Relaxed structures: MgF2

Films of MgF2 with (100) faces were cut to different thicknesses. Each has the bulk's composition, and bare surfaces. The in-plane lattice was held at the bulk's, and all atoms relaxed.

The (100) surface of MgF2 (P42/mnm), 4.6 Å film, relaxed in PBEsol (VASP):
6
Lattice="4.6253 0 0 0 3.0553 0 0 0 17.1334" pbc="T T F"
F 3.811 1.528 6.47
Mg 4.46 0 7.406
F 0.979 1.528 8.168
F 3.292 0 8.965
Mg 2.147 1.528 9.727
F 1.499 0 10.664

The (100) surface of MgF2 (P42/mnm), 6.9 Å film, relaxed in PBEsol (VASP):
9
Lattice="4.6253 0 0 0 3.0553 0 0 0 19.4463" pbc="T T F"
F 3.957 1.528 6.433
Mg 4.567 0 7.394
F 1.037 1.528 8.218
F 3.285 0 8.874
Mg 2.313 1.528 9.723
F 1.34 0 10.573
F 3.589 1.528 11.228
Mg 0.059 0 12.052
F 0.668 1.528 13.013

The (100) surface of MgF2 (P42/mnm), 9.3 Å film, relaxed in PBEsol (VASP):
12
Lattice="4.6253 0 0 0 3.0553 0 0 0 21.7593" pbc="T T F"
F 3.917 1.528 6.415
Mg 4.511 0 7.385
F 0.968 1.528 8.227
F 3.215 0 8.85
Mg 2.259 1.528 9.718
F 1.317 0 10.598
F 3.63 1.528 11.162
Mg 4.572 0 12.041
F 0.903 1.528 12.909
F 3.281 0 13.532
Mg 2.198 1.528 14.375
F 1.605 0 15.345

The (100) surface of MgF2 (P42/mnm), 11.6 Å film, relaxed in PBEsol (VASP):
15
Lattice="4.6253 0 0 0 3.0553 0 0 0 24.0723" pbc="T T F"
F 3.973 1.528 6.412
Mg 4.565 0 7.383
F 1.019 1.528 8.228
F 3.266 0 8.845
Mg 2.314 1.528 9.715
F 1.375 0 10.599
F 3.691 1.528 11.15
Mg 0 0 12.036
F 0.934 1.528 12.923
F 3.25 0 13.473
Mg 2.312 1.528 14.357
F 1.359 0 15.228
F 3.606 1.528 15.844
Mg 0.061 0 16.689
F 0.653 1.528 17.66
